Relaxed structures: CsSnI3

In CsSnI3, a fraction x of the Sn atoms was replaced by Pb. Every composition used one cell of 15 atoms with 3 of these sites, and the atoms and the lattice relaxed.

CsSnI3 (R-3m), relaxed in r2SCAN (VASP):
{"group": "R-3m", "cell": {"a": 8.798, "c": 10.772}, "sites": [["Cs", "3b", 0, 0, 0.5], ["I", "9d", 0, 0.5, 0.5], ["Sn", "3a", 0, 0, 0]]}

CsSnI3 (R-3m), relaxed in PBEsol (VASP):
{"group": "R-3m", "cell": {"a": 8.671, "c": 10.618}, "sites": [["Cs", "3b", 0, 0, 0.5], ["I", "9d", 0, 0.5, 0.5], ["Sn", "3a", 0, 0, 0]]}

CsSnI3 (started in R-3m), relaxed in BLYP+D3 (SIESTA):
{"group": "Pm-3m", "cell": {"a": 6.264}, "sites": [["Cs", "1b", 0.5, 0.5, 0.5], ["I", "3d", 0, 0, 0.5], ["Sn", "1a", 0, 0, 0]]}

Cs3Sn2PbI9 (P-3m1), unstable to distortion according to a learned potential, relaxed in PBEsol (VASP):
{"group": "P-3m1", "cell": {"a": 8.726, "c": 10.684}, "sites": [["Cs", "1b", 0, 0, 0.5], ["Cs", "2d", "1/3", "2/3", 0.1664], ["I", "3f", 0, 0.5, 0.5], ["I", "6i", 0.1685, 0.337, 0.8307], ["Pb", "1a", 0, 0, 0], ["Sn", "2d", "1/3", "2/3", 0.6637]]}

Cs3Sn2PbI9 (P-3m1), unstable to distortion according to a learned potential, relaxed in BLYP+D3 (SIESTA):
{"group": "P-3m1", "cell": {"a": 8.891, "c": 10.893}, "sites": [["Cs", "1b", 0, 0, 0.5], ["Cs", "2d", "1/3", "2/3", 0.1663], ["I", "3f", 0, 0.5, 0.5], ["I", "6i", 0.1682, 0.3364, 0.8314], ["Pb", "1a", 0, 0, 0], ["Sn", "2d", "1/3", "2/3", 0.6643]]}

Cs3SnPb2I9 (P-3m1), unstable to distortion according to a learned potential, relaxed in PBEsol (VASP):
{"group": "P-3m1", "cell": {"a": 8.78, "c": 10.751}, "sites": [["Cs", "1b", 0, 0, 0.5], ["Cs", "2d", "1/3", "2/3", 0.1682], ["I", "3f", 0, 0.5, 0.5], ["I", "6i", 0.1648, 0.3295, 0.8357], ["Pb", "2d", "1/3", "2/3", 0.6696], ["Sn", "1a", 0, 0, 0]]}

Cs3SnPb2I9 (P-3m1), unstable to distortion according to a learned potential, relaxed in BLYP+D3 (SIESTA):
{"group": "P-3m1", "cell": {"a": 8.927, "c": 10.932}, "sites": [["Cs", "1b", 0, 0, 0.5], ["Cs", "2d", "1/3", "2/3", 0.1672], ["I", "3f", 0, 0.5, 0.5], ["I", "6i", 0.165, 0.33, 0.8351], ["Pb", "2d", "1/3", "2/3", 0.6691], ["Sn", "1a", 0, 0, 0]]}

CsPbI3 (Pm-3m), relaxed in BLYP+D3 (SIESTA):
{"group": "Pm-3m", "cell": {"a": 6.334}, "sites": [["Cs", "1b", 0.5, 0.5, 0.5], ["I", "3d", 0, 0, 0.5], ["Pb", "1a", 0, 0, 0]]}
